Relaxed structures: Cs3RbK2Bi2

In Cs3RbK2Bi2, one Rb atom in 4 was replaced by Na or Ba. All runs used one cell of 32 atoms, in which the atoms and the lattice relaxed.

Na substituting for Rb in Cs3RbK2Bi2 (P3m1), 1 in 4, relaxed in r2SCAN:
{"group": "P3m1", "cell": {"a": 12.676, "c": 11.956}, "sites": [["Bi", "1a", 0, 0, 0.1407], ["Bi", "1b", "1/3", "2/3", 0.6752], ["Bi", "3d", 0.0003, 0.5001, 0.1643], ["Bi", "3d", 0.332, 0.166, 0.6712], ["Cs", "1a", 0, 0, 0.5131], ["Cs", "1b", "1/3", "2/3", 0.0037], ["Cs", "1b", "1/3", "2/3", 0.3337], ["Cs", "3d", 0.0044, 0.5022, 0.504], ["Cs", "3d", 0.3302, 0.1651, 0.3302], ["Cs", "3d", 0.3361, 0.168, 0.9982], ["K", "1c", "2/3", "1/3", 0.1621], ["K", "1c", "2/3", "1/3", 0.6717], ["K", "3d", 0.1637, 0.3273, 0.6862], ["K", "3d", 0.1668, 0.3336, 0.1521], ["Na", "1a", 0, 0, 0.8573], ["Rb", "3d", 0.0004, 0.5002, 0.835]]}

Na substituting for Rb in Cs3RbK2Bi2 (P3m1), 1 in 4, relaxed in PBEsol:
{"group": "P3m1", "cell": {"a": 12.509, "c": 11.742}, "sites": [["Bi", "1b", "1/3", "2/3", 0.8566], ["Bi", "1c", "2/3", "1/3", 0.3268], ["Bi", "3d", 0.1674, 0.3348, 0.3296], ["Bi", "3d", 0.3336, 0.1668, 0.8356], ["Cs", "1b", "1/3", "2/3", 0.4888], ["Cs", "1c", "2/3", "1/3", 0.667], ["Cs", "1c", "2/3", "1/3", 0.998], ["Cs", "3d", 0.1666, 0.3332, 0.0019], ["Cs", "3d", 0.1674, 0.3347, 0.669], ["Cs", "3d", 0.3386, 0.1693, 0.4965], ["K", "1a", 0, 0, 0.3303], ["K", "1a", 0, 0, 0.8397], ["K", "3d", 0.0056, 0.5028, 0.3134], ["K", "3d", 0.5001, 0.0003, 0.8453], ["Na", "1b", "1/3", "2/3", 0.1464], ["Rb", "3d", 0.3322, 0.1661, 0.1639]]}

Ba substituting for Rb in Cs3RbK2Bi2 (P3m1), 1 in 4, relaxed in r2SCAN:
{"group": "P3m1", "cell": {"a": 12.718, "c": 12.029}, "sites": [["Ba", "1b", "1/3", "2/3", 0.179], ["Bi", "1b", "1/3", "2/3", 0.8719], ["Bi", "1c", "2/3", "1/3", 0.3226], ["Bi", "3d", 0.1752, 0.3505, 0.3216], ["Bi", "3d", 0.3334, 0.1667, 0.8298], ["Cs", "1b", "1/3", "2/3", 0.5193], ["Cs", "1c", "2/3", "1/3", 0.6617], ["Cs", "1c", "2/3", "1/3", 0.9903], ["Cs", "3d", 0.1609, 0.3219, 0.9964], ["Cs", "3d", 0.1655, 0.3309, 0.6669], ["Cs", "3d", 0.3322, 0.1661, 0.4939], ["K", "1a", 0, 0, 0.3165], ["K", "1a", 0, 0, 0.83], ["K", "3d", 0.0003, 0.5002, 0.8462], ["K", "3d", 0.5035, 0.007, 0.3297], ["Rb", "3d", 0.3426, 0.1713, 0.1579]]}

Ba substituting for Rb in Cs3RbK2Bi2 (P3m1), 1 in 4, relaxed in PBEsol:
{"group": "P3m1", "cell": {"a": 12.557, "c": 11.789}, "sites": [["Ba", "1c", "2/3", "1/3", 0.1799], ["Bi", "1a", 0, 0, 0.3236], ["Bi", "1c", "2/3", "1/3", 0.8705], ["Bi", "3d", 0.1667, 0.3333, 0.8293], ["Bi", "3d", 0.5086, 0.0172, 0.3232], ["Cs", "1a", 0, 0, 0.6609], ["Cs", "1a", 0, 0, 0.9903], ["Cs", "1c", "2/3", "1/3", 0.5202], ["Cs", "3d", 0.0037, 0.5019, 0.6664], ["Cs", "3d", 0.009, 0.5045, 0.9973], ["Cs", "3d", 0.1673, 0.3345, 0.4942], ["K", "1b", "1/3", "2/3", 0.3147], ["K", "1b", "1/3", "2/3", 0.8332], ["K", "3d", 0.3265, 0.1632, 0.3304], ["K", "3d", 0.3338, 0.1669, 0.8441], ["Rb", "3d", 0.1619, 0.3238, 0.1569]]}
